Relaxed structures: Pb2SnSe2Te

Films of Pb2SnSe2Te with (110) faces were cut to different thicknesses. Each has the bulk's composition, and bare surfaces. Indices refer to the conventional cell of the ordered crystal (I4/mmm). The in-plane lattice was held at the bulk's, and all atoms relaxed.

The (110) surface of Pb2SnSe2Te (I4/mmm), 6.1 Å film, relaxed in LDA (GPAW):
12
Lattice="6.0881 0 0 -3.044 9.1375 0 0 0 16.0541" pbc="T T F"
Te 3.044 0 6.39
Pb 3.044 3.146 6.646
Pb 0 5.991 6.646
Se 0 2.959 6.658
Se 3.044 6.178 6.658
Sn 0 0 6.784
Sn 3.044 0 9.271
Se 3.044 2.959 9.396
Pb 0 3.146 9.409
Pb 3.044 5.991 9.409
Se 0 6.178 9.396
Te 0 0 9.664

The (110) surface of Pb2SnSe2Te (I4/mmm), 9.2 Å film, relaxed in LDA (GPAW):
18
Lattice="6.0881 0 0 -3.044 9.1375 0 0 0 19.1083" pbc="T T F"
Te 3.044 0 6.509
Sn 0 0 6.579
Se 0 2.968 6.606
Se 3.044 6.17 6.606
Pb 3.044 3.153 6.667
Pb 0 5.985 6.667
Te 0 0 9.554
Sn 3.044 0 9.554
Se 3.044 2.973 9.554
Pb 0 3.115 9.554
Pb 3.044 6.022 9.554
Se 0 6.164 9.554
Pb 3.044 3.153 12.441
Pb 0 5.985 12.441
Sn 0 0 12.53
Se 0 2.968 12.502
Se 3.044 6.17 12.502
Te 3.044 0 12.599

The (110) surface of Pb2SnSe2Te (I4/mmm), 12.2 Å film, relaxed in LDA (GPAW):
24
Lattice="6.0881 0 0 -3.044 9.1375 0 0 0 22.1624" pbc="T T F"
Te 3.044 0 6.341
Sn 0 0 6.693
Se 0 2.959 6.65
Pb 3.044 3.143 6.67
Pb 0 5.995 6.67
Se 3.044 6.179 6.65
Sn 3.044 0 9.323
Se 3.044 2.951 9.475
Pb 0 3.135 9.481
Pb 3.044 6.003 9.481
Se 0 6.186 9.475
Te 0 0 9.618
Te 3.044 0 12.544
Se 0 2.951 12.688
Pb 3.044 3.135 12.681
Pb 0 6.003 12.681
Se 3.044 6.186 12.688
Sn 0 0 12.84
Sn 3.044 0 15.47
Se 3.044 2.959 15.512
Pb 0 3.143 15.493
Pb 3.044 5.995 15.493
Se 0 6.179 15.512
Te 0 0 15.821
